Ge4AlInN2 (P-6m2)

This crystal was derived from Ti2InN (P63/mmc) by making a 1 + 1 superlattice of In and Al (0001) planes (on the ordered crystal's own axes), then replacing Ti by Ge.

How was it computed?
VASP relaxed the cell in r2SCAN, with PBE PAW potentials (N, Al, Ge_d, In_d), a 520 eV cutoff, Gaussian smearing of 0.1 eV. A copy was also relaxed with PBEsol (VASP) and the machine-learned potential PET-OMAD-S.

Computing times, on virtual CPUs of a shared server
Method | k-points | One run
r2SCAN (VASP) | 16×16×3 | not given
r2SCAN (GPAW) | 16×16×3 | 6.5 min on 8 CPUs
PBEsol (VASP) | 16×16×3 | not given
PET-OMAD-S | n/a | under 1 s on 1 CPU
One run is the wall time to compute the 8-atom cell from scratch, at fixed geometry with those k-points, plus any analysis of its bands, orbitals and charges, which differs between methods.

An atom moved by 1.0 Å as the cell relaxed, so its bonds may not be those that it was built with. The cell's proportions changed by 24% as it relaxed. A machine-learned potential finds that this structure, once disturbed, distorts and gains at least 107 meV per atom. The density of states is a broadened average over interpolated bands, and can be 20% or more from the value at the Fermi level itself.

Where are the atoms?
The crystal is hexagonal, P-6m2 (No. 187), with a = 3.034 Å, c = 17.613 Å. Its sites are N 2g (0, 0, 0.3096); Ge 2i (2/3, 1/3, 0.3498), 2h (1/3, 2/3, 0.1222); Al 1e (2/3, 1/3, 0); In 1d (1/3, 2/3, 1/2).

What does the calculation predict?
Property | r2SCAN | PBEsol | PET-OMAD-S
Formation energy (eV/atom) | 0.322 | 0.225 | 0.240
Volume per atom (Å³) | 17.55 | 16.97 | 16.78
Density of states at E_F (states/eV per atom) | 0.27 | 0.32 | n/a

It has no band gap in r2SCAN.

What is known of its stability?
At 0 K, PET-OMAD-S finds a vibration that is very soft or unstable. In r2SCAN it is unstable against its elements.